Crystal record: Ti2SnSiO8 (Imm2)

This crystal was derived from GeSiO4 (I41md; itself made from SiO2 by substitution) by replacing 50% of the Si by Sn in an ordered pattern, then replacing Ge by Ti.

Method
We optimised the atoms and lattice with plane-wave r2SCAN in VASP, keeping the symmetry. For comparison we relaxed it with PBEsol (GPAW) and the machine-learned potential SevenNet-0+D3(BJ).

Computing times, on virtual CPUs of a shared Intel Xeon server
Method | k-points | One run
r2SCAN (VASP) | 6×6×6 | not given
r2SCAN (GPAW) | 6×6×6 | 4.5 min on 8 CPUs
PBEsol (GPAW) | 6×6×6 | 5 min on 2 CPUs
SCAN (GPAW) | 6×6×6 | 4.7 min on 8 CPUs
SevenNet-0+D3(BJ) | n/a | under 1 s on 1 CPU
One run is the wall time to compute the 12-atom cell from scratch, at fixed geometry with those k-points, plus any analysis of its bands, orbitals and charges, which differs between methods.

Structure
The crystal is orthorhombic, Imm2 (No. 44), with a = 6.410 Å, b = 6.421 Å, c = 5.934 Å. Its sites are O 4c (0.182, 0, 0.520), 4d (0, 0.297, 0.264), 4c (0.185, 0, 0.977), 4d (0, 0.290, 0.740); Sn 2b (0, 1/2, 0.002); Si 2a (0, 0, 0.748); Ti 2a (0, 0, 0.246), 2b (1/2, 0, 0.002). Ti has 6 O at 1.91 to 2.02 Å; Si has 6 O at 1.79 to 1.86 Å; Sn has 6 O at 2.03 to 2.06 Å.

Properties
Property | Method and value
Band gap (eV) | r2SCAN gives 2.08, PBEsol gives 1.61
Formation energy (eV/atom) | r2SCAN gives −2.797, PBEsol gives −2.588, SevenNet-0+D3(BJ) gives −2.611
Volume per atom (Å³) | r2SCAN gives 10.18, PBEsol gives 10.18, SevenNet-0+D3(BJ) gives 10.26
Bulk modulus (GPa) | SevenNet-0+D3(BJ) gives 220
Harmonic-mean electron mass (m_e) | r2SCAN gives 1.669, PBEsol gives 1.377
Harmonic-mean hole mass (m_e) | r2SCAN gives 1.70, PBEsol gives 1.74

In r2SCAN the gap is direct; the valence edge is mainly O p; the conduction edge is mainly Ti d.

Stability
At 0 K, SevenNet-0+D3(BJ) finds no imaginary vibration at the zone centre.